Relaxed structures: Sc3Ga2N5

In Sc3Ga2N5, every Ga atom was replaced by B or Al. Each began in the structure of Sc3Ga2N5, and the atoms and the lattice relaxed within its symmetry.

Sc3Ga2N5 (I-4m2), relaxed in HSE06 (VASP):
{"group": "I-4m2", "cell": {"a": 3.334, "c": 23.717}, "sites": [["Ga", "4e", 0, 0, 0.205], ["N", "2d", 0, 0.5, 0.75], ["N", "4f", 0, 0.5, 0.1595], ["N", "4f", 0, 0.5, 0.5535], ["Sc", "2a", 0, 0, 0], ["Sc", "4e", 0, 0, 0.3932]]}

Sc3Ga2N5 (I-4m2), relaxed in r2SCAN+rVV10 (VASP):
{"group": "I-4m2", "cell": {"a": 3.333, "c": 23.719}, "sites": [["Ga", "4e", 0, 0, 0.2051], ["N", "2d", 0, 0.5, 0.75], ["N", "4f", 0, 0.5, 0.1598], ["N", "4f", 0, 0.5, 0.5536], ["Sc", "2a", 0, 0, 0], ["Sc", "4e", 0, 0, 0.393]]}

Sc3B2N5 (I-4m2), unstable to distortion according to a learned potential, relaxed in PBEsol (VASP):
{"group": "I-4m2", "cell": {"a": 2.994, "c": 23.103}, "sites": [["B", "4e", 0, 0, 0.286], ["N", "2c", 0, 0.5, 0.25], ["N", "4f", 0, 0.5, 0.0596], ["N", "4f", 0, 0.5, 0.6792], ["Sc", "2b", 0, 0, 0.5], ["Sc", "4e", 0, 0, 0.1188]]}

Sc3B2N5 (I-4m2), unstable to distortion according to a learned potential, relaxed in r2SCAN (VASP):
{"group": "I-4m2", "cell": {"a": 3.015, "c": 23.2}, "sites": [["B", "4e", 0, 0, 0.214], ["N", "2d", 0, 0.5, 0.75], ["N", "4f", 0, 0.5, 0.1791], ["N", "4f", 0, 0.5, 0.5596], ["Sc", "2a", 0, 0, 0], ["Sc", "4e", 0, 0, 0.3811]]}

Sc3Al2N5 (I-4m2), relaxed in PBEsol (VASP):
{"group": "I-4m2", "cell": {"a": 3.29, "c": 23.369}, "sites": [["Al", "4e", 0, 0, 0.2069], ["N", "2d", 0, 0.5, 0.75], ["N", "4f", 0, 0.5, 0.1633], ["N", "4f", 0, 0.5, 0.5546], ["Sc", "2a", 0, 0, 0], ["Sc", "4e", 0, 0, 0.3911]]}

Sc3Al2N5 (I-4m2), relaxed in r2SCAN (VASP):
{"group": "I-4m2", "cell": {"a": 3.3, "c": 23.469}, "sites": [["Al", "4e", 0, 0, 0.2926], ["N", "2c", 0, 0.5, 0.25], ["N", "4f", 0, 0.5, 0.0549], ["N", "4f", 0, 0.5, 0.6643], ["Sc", "2b", 0, 0, 0.5], ["Sc", "4e", 0, 0, 0.1096]]}

Sc3Al2N5 (I-4m2), relaxed in r2SCAN+rVV10 (VASP):
{"group": "I-4m2", "cell": {"a": 3.295, "c": 23.429}, "sites": [["Al", "4e", 0, 0, 0.2074], ["N", "2d", 0, 0.5, 0.75], ["N", "4f", 0, 0.5, 0.1644], ["N", "4f", 0, 0.5, 0.5549], ["Sc", "2a", 0, 0, 0], ["Sc", "4e", 0, 0, 0.3904]]}

Sc3Al2N5 (I-4m2), held on the lattice of Sc3Ga2N5, relaxed in HSE06 (VASP):
{"group": "I-4m2", "cell": {"a": 3.334, "c": 23.717}, "sites": [["Al", "4e", 0, 0, 0.2072], ["N", "2d", 0, 0.5, 0.75], ["N", "4f", 0, 0.5, 0.1637], ["N", "4f", 0, 0.5, 0.5548], ["Sc", "2a", 0, 0, 0], ["Sc", "4e", 0, 0, 0.3907]]}

Sc3Al2N5 (I-4m2), held on the lattice of Sc3Ga2N5, relaxed in PBEsol (VASP):
{"group": "I-4m2", "cell": {"a": 3.322, "c": 23.644}, "sites": [["Al", "4e", 0, 0, 0.2067], ["N", "2d", 0, 0.5, 0.75], ["N", "4f", 0, 0.5, 0.163], ["N", "4f", 0, 0.5, 0.5545], ["Sc", "2a", 0, 0, 0], ["Sc", "4e", 0, 0, 0.3913]]}

Sc3Al2N5 (I-4m2), held on the lattice of Sc3Ga2N5, relaxed in r2SCAN (VASP):
{"group": "I-4m2", "cell": {"a": 3.341, "c": 23.752}, "sites": [["Al", "4e", 0, 0, 0.2073], ["N", "2d", 0, 0.5, 0.75], ["N", "4f", 0, 0.5, 0.1641], ["N", "4f", 0, 0.5, 0.5549], ["Sc", "2a", 0, 0, 0], ["Sc", "4e", 0, 0, 0.3905]]}
